Relaxed structures: W3ReSe8

In W3ReSe8, one Se atom in 16 (site 4 of 4) was replaced by P or S. All runs used one cell of 24 atoms, in which the atoms and the lattice relaxed.

W3ReSe8 (Imm2), relaxed in r2SCAN+rVV10:
{"group": "Imm2", "cell": {"a": 3.281, "b": 26.325, "c": 5.724}, "sites": [["Re", "2a", 0, 0, 0.3601], ["Se", "4d", 0, 0.0665, 0.6679], ["Se", "4d", 0, 0.1866, 0.3332], ["Se", "4d", 0, 0.3134, 0.3342], ["Se", "4d", 0, 0.4402, 0.6647], ["W", "2b", 0, 0.5, 0.307], ["W", "4d", 0, 0.2499, 0.6665]]}

W3ReSe8 (Imm2), relaxed in rVV10:
{"group": "Imm2", "cell": {"a": 3.329, "b": 26.42, "c": 5.814}, "sites": [["Re", "2b", 0, 0.5, 0.3613], ["Se", "4d", 0, 0.0607, 0.664], ["Se", "4d", 0, 0.1857, 0.3346], ["Se", "4d", 0, 0.3144, 0.3334], ["Se", "4d", 0, 0.4321, 0.6679], ["W", "2a", 0, 0, 0.3053], ["W", "4d", 0, 0.2501, 0.6667]]}

P substituting for Se (site 4 of 4) in W3ReSe8 (Imm2), 1 in 16, relaxed in r2SCAN+rVV10:
24
Lattice="-6.6009 -0.0003 -0.0001 -3.3004 -0.0009 5.6901 -1.6496 13.0683 -2.847" pbc="T T T"
W -4.952 6.528 -0.95
W -1.649 6.526 -0.949
Se -8.25 11.42 -0.938
Se -4.95 11.358 -0.938
Se -8.252 4.853 0.947
Se -4.949 4.855 0.947
Se -8.251 8.192 0.95
W -4.903 0.017 1.02
W -1.698 0.017 1.02
Se -4.95 8.192 0.951
P -3.301 1.613 1.912
Se -6.601 1.689 1.888
W -6.601 6.524 1.893
W -3.299 6.523 1.895
Se -9.891 11.482 1.884
Se -6.61 11.483 1.885
Re -6.601 0.027 3.743
Re -3.3 0.012 3.702
Se -9.901 4.854 3.792
Se -6.601 4.86 3.794
Se -9.902 8.193 3.791
Se -6.6 8.192 3.792
Se -8.26 1.628 4.735
Se -4.942 1.628 4.735

P substituting for Se (site 4 of 4) in W3ReSe8 (Imm2), 1 in 16, relaxed in rVV10:
24
Lattice="-6.6986 -0.0003 0.0001 -3.3494 -0.0022 5.7799 -1.674 13.1103 -2.8948" pbc="T T T"
W -5.026 6.548 -0.967
W -1.672 6.547 -0.966
Se -8.373 11.427 -0.959
Se -5.023 11.363 -0.957
W -4.974 0.019 1.041
W -1.725 0.02 1.041
Se -8.375 4.841 0.959
Se -5.021 4.843 0.959
Se -8.373 8.245 0.962
Se -5.024 8.245 0.964
P -3.349 1.637 1.942
Se -6.699 1.725 1.916
W -6.699 6.544 1.92
W -3.348 6.543 1.922
Se -10.038 11.491 1.917
Se -6.707 11.492 1.915
Re -6.7 0.027 3.8
Re -3.348 0.015 3.756
Se -10.047 4.841 3.849
Se -10.049 8.244 3.848
Se -6.697 8.243 3.849
Se -6.699 4.848 3.851
Se -8.382 1.662 4.815
Se -5.015 1.661 4.814

S substituting for Se (site 4 of 4) in W3ReSe8 (Imm2), 1 in 16, relaxed in r2SCAN+rVV10:
24
Lattice="-6.5633 -0.0001 0 -3.2816 -0.0006 5.696 -1.6407 13.1497 -2.8495" pbc="T T T"
W -4.922 6.566 -0.95
Se -8.204 11.552 -0.958
W -1.641 6.562 -0.949
Se -4.923 11.305 -0.95
Se -8.204 4.887 0.946
Se -4.922 4.89 0.945
Se -8.204 8.235 0.949
Se -4.922 8.23 0.953
W -4.757 0.028 1.071
W -1.806 0.028 1.071
Se -6.563 1.657 1.892
S -3.282 1.724 1.902
W -6.565 6.559 1.897
W -3.28 6.557 1.897
Se -9.883 11.591 1.906
Se -6.525 11.59 1.907
Re -3.282 0.024 3.552
Re -6.562 0.029 3.784
Se -9.844 4.891 3.798
Se -6.564 4.89 3.798
Se -9.848 8.231 3.792
Se -6.56 8.231 3.792
Se -8.243 1.616 4.754
Se -4.883 1.617 4.754

S substituting for Se (site 4 of 4) in W3ReSe8 (Imm2), 1 in 16, relaxed in rVV10:
24
Lattice="-6.669 0 0 -3.3345 -0.0011 5.7848 -1.6673 13.1851 -2.895" pbc="T T T"
W -5.001 6.584 -0.968
W -1.667 6.579 -0.965
Se -5.002 11.302 -0.965
Se -8.336 11.557 -0.975
Se -8.336 4.872 0.958
Se -5.002 4.875 0.957
Se -8.336 8.284 0.962
Se -5.001 8.277 0.967
W -4.829 0.03 1.091
W -1.84 0.03 1.093
Se -6.668 1.691 1.922
S -3.335 1.755 1.932
W -6.671 6.575 1.924
W -3.332 6.573 1.924
Se -10.042 11.596 1.937
Se -6.631 11.595 1.939
Re -3.336 0.026 3.606
Re -6.668 0.03 3.844
Se -10.007 8.279 3.848
Se -6.665 8.279 3.849
Se -10.002 4.876 3.854
Se -6.67 4.875 3.855
Se -8.375 1.649 4.83
Se -4.964 1.65 4.832
